Relaxed structures: NbPd8

Films of NbPd8 with (100) faces were cut to different thicknesses. Each has the bulk's composition, and bare surfaces. Indices refer to the conventional cell of the ordered crystal (I4/mmm). On the cubic axes of the simpler crystal in which Nb and Pd aren't told apart, (100) is of the type {110}. The in-plane lattice was held at the bulk's, and all atoms relaxed.

The (100) surface of NbPd8 (I4/mmm), 4.1 Å film, relaxed in r2SCAN:
9
Lattice="8.2952 0 0 0 3.9385 0 0 0 15.798" pbc="T T F"
Pd 0 0 6.604
Pd 2.801 0 6.573
Pd 5.494 0 6.573
Pd 1.429 1.969 7.899
Nb 4.148 1.969 7.899
Pd 6.866 1.969 7.899
Pd 0 0 9.194
Pd 2.801 0 9.225
Pd 5.494 0 9.225

The (100) surface of NbPd8 (I4/mmm), 4.1 Å film, relaxed in PBEsol:
9
Lattice="8.2388 0 0 0 3.9014 0 0 0 15.798" pbc="T T F"
Pd 0 0 6.611
Pd 2.777 0 6.585
Pd 5.462 0 6.585
Pd 1.403 1.951 7.899
Nb 4.119 1.951 7.899
Pd 6.836 1.951 7.899
Pd 0 0 9.187
Pd 2.777 0 9.213
Pd 5.462 0 9.213

The (100) surface of NbPd8 (I4/mmm), 8.2 Å film, relaxed in r2SCAN:
18
Lattice="8.2952 0 0 0 3.9385 0 0 0 19.9176" pbc="T T F"
Pd 2.8 0 6.541
Pd 5.495 0 6.541
Pd 0 0 6.616
Pd 1.42 1.969 7.871
Nb 4.148 1.969 7.916
Pd 6.875 1.969 7.871
Pd 2.784 0 9.217
Pd 5.511 0 9.217
Pd 0 0 9.331
Pd 4.148 1.969 10.586
Pd 1.364 1.969 10.701
Pd 6.931 1.969 10.701
Nb 0 0 12.002
Pd 2.728 0 12.046
Pd 5.567 0 12.046
Pd 4.148 1.969 13.301
Pd 1.347 1.969 13.376
Pd 6.948 1.969 13.376

The (100) surface of NbPd8 (I4/mmm), 8.2 Å film, relaxed in PBEsol:
18
Lattice="8.2388 0 0 0 3.9014 0 0 0 19.9176" pbc="T T F"
Pd 0 0 6.639
Pd 2.774 0 6.566
Pd 5.465 0 6.566
Pd 1.4 1.951 7.892
Nb 4.119 1.951 7.907
Pd 6.839 1.951 7.892
Pd 2.764 0 9.226
Pd 5.475 0 9.226
Pd 0 0 9.333
Pd 4.119 1.951 10.585
Pd 1.355 1.951 10.692
Pd 6.883 1.951 10.692
Nb 0 0 12.01
Pd 2.72 0 12.026
Pd 5.519 0 12.026
Pd 4.119 1.951 13.279
Pd 1.346 1.951 13.352
Pd 6.893 1.951 13.352

The (100) surface of NbPd8 (I4/mmm), 12.4 Å film, relaxed in r2SCAN:
27
Lattice="8.2952 0 0 0 3.9385 0 0 0 24.0371" pbc="T T F"
Pd 2.809 0 6.535
Pd 5.486 0 6.535
Pd 0 0 6.59
Pd 1.425 1.969 7.854
Nb 4.148 1.969 7.899
Pd 6.87 1.969 7.854
Pd 2.782 0 9.225
Pd 5.513 0 9.225
Pd 0 0 9.29
Pd 4.148 1.969 10.588
Pd 1.357 1.969 10.669
Pd 6.938 1.969 10.669
Nb 0 0 12.019
Pd 2.738 0 12.019
Pd 5.557 0 12.019
Pd 1.357 1.969 13.368
Pd 4.148 1.969 13.449
Pd 6.938 1.969 13.368
Pd 0 0 14.747
Pd 2.782 0 14.812
Pd 5.513 0 14.812
Nb 4.148 1.969 16.138
Pd 1.425 1.969 16.183
Pd 6.87 1.969 16.183
Pd 0 0 17.447
Pd 2.809 0 17.502
Pd 5.486 0 17.502

The (100) surface of NbPd8 (I4/mmm), 12.4 Å film, relaxed in PBEsol:
27
Lattice="8.2388 0 0 0 3.9014 0 0 0 24.0371" pbc="T T F"
Pd 0 0 6.62
Pd 2.782 0 6.576
Pd 5.457 0 6.576
Pd 1.404 1.951 7.886
Nb 4.119 1.951 7.912
Pd 6.835 1.951 7.886
Pd 2.763 0 9.248
Pd 5.476 0 9.248
Pd 0 0 9.303
Pd 4.119 1.951 10.604
Pd 1.351 1.951 10.675
Pd 6.888 1.951 10.675
Nb 0 0 12.019
Pd 2.725 0 12.019
Pd 5.514 0 12.019
Pd 1.351 1.951 13.362
Pd 4.119 1.951 13.433
Pd 6.888 1.951 13.362
Pd 0 0 14.735
Pd 2.763 0 14.789
Pd 5.476 0 14.789
Nb 4.119 1.951 16.125
Pd 1.404 1.951 16.151
Pd 6.835 1.951 16.151
Pd 0 0 17.417
Pd 2.782 0 17.461
Pd 5.457 0 17.461

The (100) surface of NbPd8 (I4/mmm), 16.5 Å film, relaxed in r2SCAN:
36
Lattice="8.2952 0 0 0 3.9385 0 0 0 28.1567" pbc="T T F"
Pd 2.805 0 6.522
Pd 5.49 0 6.522
Pd 0 0 6.574
Pd 1.422 1.969 7.84
Pd 6.873 1.969 7.84
Nb 4.148 1.969 7.886
Pd 2.781 0 9.206
Pd 5.514 0 9.206
Pd 0 0 9.285
Pd 4.148 1.969 10.566
Pd 1.355 1.969 10.662
Pd 6.94 1.969 10.662
Nb 0 0 12.008
Pd 2.734 0 11.998
Pd 5.561 0 11.998
Pd 1.358 1.969 13.373
Pd 4.148 1.969 13.407
Pd 6.937 1.969 13.373
Pd 0 0 14.75
Pd 2.789 0 14.784
Pd 5.506 0 14.784
Nb 4.148 1.969 16.149
Pd 1.414 1.969 16.158
Pd 6.882 1.969 16.158
Pd 2.792 0 17.495
Pd 5.503 0 17.495
Pd 0 0 17.59
Pd 4.148 1.969 18.872
Pd 1.366 1.969 18.95
Pd 6.929 1.969 18.95
Nb 0 0 20.27
Pd 2.726 0 20.317
Pd 5.569 0 20.317
Pd 1.343 1.969 21.635
Pd 4.148 1.969 21.583
Pd 6.953 1.969 21.635

The (100) surface of NbPd8 (I4/mmm), 16.5 Å film, relaxed in PBEsol:
36
Lattice="8.2388 0 0 0 3.9014 0 0 0 28.1567" pbc="T T F"
Pd 0 0 6.623
Pd 2.779 0 6.577
Pd 5.46 0 6.577
Pd 1.401 1.951 7.887
Nb 4.119 1.951 7.911
Pd 6.838 1.951 7.887
Pd 2.763 0 9.243
Pd 5.476 0 9.243
Pd 0 0 9.312
Pd 4.119 1.951 10.595
Pd 1.349 1.951 10.684
Pd 6.89 1.951 10.684
Nb 0 0 12.023
Pd 2.722 0 12.011
Pd 5.517 0 12.011
Pd 1.351 1.951 13.381
Pd 4.119 1.951 13.405
Pd 6.888 1.951 13.381
Pd 0 0 14.752
Pd 2.768 0 14.776
Pd 5.471 0 14.776
Pd 1.397 1.951 16.145
Nb 4.119 1.951 16.134
Pd 6.841 1.951 16.145
Pd 2.77 0 17.473
Pd 5.469 0 17.473
Pd 0 0 17.562
Pd 4.119 1.951 18.845
Pd 1.357 1.951 18.914
Pd 6.882 1.951 18.914
Nb 0 0 20.246
Pd 2.718 0 20.27
Pd 5.521 0 20.27
Pd 4.119 1.951 21.533
Pd 1.341 1.951 21.58
Pd 6.898 1.951 21.58
